Computed properties of Hf5CN4 (C2/m)

The starting structure is that of HfN (Fm-3m), with 1/5 of the N replaced by C in one ordered arrangement.

Method
PBE: plane-wave DFT (VASP), gave the structure
PET-MAD-S 1.6: machine-learned potential, relaxed for itself

Computing times, on virtual CPUs of a shared server
Method | k-points | One run
PBE (VASP) | 10×10×10 | 3.8 min on 6 CPUs
PET-MAD-S 1.6 | n/a | under 1 s on 1 CPU
One run is the wall time to compute the 10-atom cell from scratch, at fixed geometry with those k-points, plus any analysis of its bands, orbitals and charges, which differs between methods.

The formation energy's elemental references include diamond-cubic C. The density of states is a broadened average over interpolated bands, and can be 20% or more from the value at the Fermi level itself. The k-mesh alone can make changes of about 3% in the density of states, so its trend here is hardly resolved.

Structure
data_Hf5CN4
_symmetry_space_group_name_H-M 'C2/m'
_symmetry_Int_Tables_number 12
_cell_length_a 10.691
_cell_length_b 3.224
_cell_length_c 7.899
_cell_angle_alpha 90
_cell_angle_beta 119.5
_cell_angle_gamma 90
loop_
_atom_site_label
_atom_site_fract_x
_atom_site_fract_y
_atom_site_fract_z
C1 0 0.5 0.5
N1 0.9006 0 0.0979
N2 0.6987 0 0.2947
Hf1 0.3044 0 0.2032
Hf2 0 0.5 0
Hf3 0.1001 0 0.4041

Stability
At 0 K, PET-MAD-S 1.6 finds no imaginary vibration in a supercell of 80 atoms.

Properties
Method | Formation energy (eV/atom) | Volume per atom (Å³) | Bulk modulus (GPa) | Density of states at E_F (states/eV per atom)
PBE | −1.645 | 11.85 | n/a | 0.28
PET-MAD-S 1.6 | −1.795 | 11.82 | 224 | n/a

It has no band gap in PBE, and the states at the Fermi level are mainly Hf d.